Relaxed structures: LiAgGa2S4

Biaxial strain was applied to LiAgGa2S4 in the (001) plane. Positive strain is tensile. The atoms and the rest of the lattice relaxed, so that the only stress is the imposed one.

LiAgGa2S4 (I-42m), -1.2% biaxial strain in the (001) plane, relaxed in PBEsol (VASP):
{"group": "I-42m", "cell": {"a": 5.179, "c": 11.882}, "sites": [["Ag", "2a", 0, 0, 0], ["Ga", "4d", 0, 0.5, 0.25], ["Li", "2b", 0, 0, 0.5], ["S", "8i", 0.2411, 0.2411, 0.3648]]}

LiAgGa2S4 (I-42m), +1.2% biaxial strain in the (001) plane, relaxed in PBEsol (VASP):
{"group": "I-42m", "cell": {"a": 5.305, "c": 11.569}, "sites": [["Ag", "2b", 0, 0, 0.5], ["Ga", "4d", 0, 0.5, 0.25], ["Li", "2a", 0, 0, 0], ["S", "8i", 0.2414, 0.2414, 0.8652]]}

LiAgGa2S4 (I-42m), +2.4% biaxial strain in the (001) plane, relaxed in PBEsol (VASP):
{"group": "I-42m", "cell": {"a": 5.368, "c": 11.409}, "sites": [["Ag", "2a", 0, 0, 0], ["Ga", "4d", 0, 0.5, 0.25], ["Li", "2b", 0, 0, 0.5], ["S", "8i", 0.2415, 0.2415, 0.3654]]}

LiAgGa2S4 (I-42m), +2.4% biaxial strain in the (001) plane, other dimensions held, relaxed in PBEsol (VASP):
{"group": "I-42m", "cell": {"a": 5.368, "c": 11.727}, "sites": [["Ag", "2a", 0, 0, 0], ["Ga", "4d", 0, 0.5, 0.25], ["Li", "2b", 0, 0, 0.5], ["S", "8i", 0.2434, 0.2434, 0.3639]]}
